Relaxed structures: MgZn3Se4

In MgZn3Se4, every Mg atom was replaced by Ca or Cd. Each began in the structure of MgZn3Se4, and the atoms and the lattice relaxed within its symmetry.

MgZn3Se4 (P-43m), relaxed in LDA (SIESTA):
{"group": "P-43m", "cell": {"a": 5.699}, "sites": [["Mg", "1a", 0, 0, 0], ["Se", "4e", 0.2566, 0.2566, 0.2566], ["Zn", "3c", 0, 0.5, 0.5]]}

CaZn3Se4 (P-43m), relaxed in r2SCAN (VASP):
{"group": "P-43m", "cell": {"a": 5.895}, "sites": [["Ca", "1a", 0, 0, 0], ["Se", "4e", 0.27, 0.27, 0.27], ["Zn", "3c", 0, 0.5, 0.5]]}

CaZn3Se4 (P-43m), relaxed in PBEsol (VASP):
{"group": "P-43m", "cell": {"a": 5.861}, "sites": [["Ca", "1a", 0, 0, 0], ["Se", "4e", 0.2701, 0.2701, 0.2701], ["Zn", "3c", 0, 0.5, 0.5]]}

CaZn3Se4 (P-43m), relaxed in HSE06 (VASP):
{"group": "P-43m", "cell": {"a": 5.924}, "sites": [["Ca", "1a", 0, 0, 0], ["Se", "4e", 0.2695, 0.2695, 0.2695], ["Zn", "3c", 0, 0.5, 0.5]]}

CaZn3Se4 (P-43m), relaxed in LDA (SIESTA):
{"group": "P-43m", "cell": {"a": 5.837}, "sites": [["Ca", "1a", 0, 0, 0], ["Se", "4e", 0.2686, 0.2686, 0.2686], ["Zn", "3c", 0, 0.5, 0.5]]}

CdZn3Se4 (P-43m), relaxed in HSE06 (VASP):
{"group": "P-43m", "cell": {"a": 5.809}, "sites": [["Cd", "1a", 0, 0, 0], ["Se", "4e", 0.2609, 0.2609, 0.2609], ["Zn", "3c", 0, 0.5, 0.5]]}

CdZn3Se4 (P-43m), relaxed in LDA (SIESTA):
{"group": "P-43m", "cell": {"a": 5.726}, "sites": [["Cd", "1a", 0, 0, 0], ["Se", "4e", 0.2607, 0.2607, 0.2607], ["Zn", "3c", 0, 0.5, 0.5]]}

CdZn3Se4 (P-43m), held on the lattice of MgZn3Se4, relaxed in r2SCAN (VASP):
{"group": "P-43m", "cell": {"a": 5.735}, "sites": [["Cd", "1a", 0, 0, 0], ["Se", "4e", 0.2618, 0.2618, 0.2618], ["Zn", "3c", 0, 0.5, 0.5]]}

CdZn3Se4 (P-43m), held on the lattice of MgZn3Se4, relaxed in PBEsol (VASP):
{"group": "P-43m", "cell": {"a": 5.713}, "sites": [["Cd", "1a", 0, 0, 0], ["Se", "4e", 0.2616, 0.2616, 0.2616], ["Zn", "3c", 0, 0.5, 0.5]]}

CdZn3Se4 (P-43m), held on the lattice of MgZn3Se4, relaxed in HSE06 (VASP):
{"group": "P-43m", "cell": {"a": 5.759}, "sites": [["Cd", "1a", 0, 0, 0], ["Se", "4e", 0.2611, 0.2611, 0.2611], ["Zn", "3c", 0, 0.5, 0.5]]}

CdZn3Se4 (P-43m), held on the lattice of MgZn3Se4, relaxed in LDA (SIESTA):
{"group": "P-43m", "cell": {"a": 5.699}, "sites": [["Cd", "1a", 0, 0, 0], ["Se", "4e", 0.2608, 0.2608, 0.2608], ["Zn", "3c", 0, 0.5, 0.5]]}
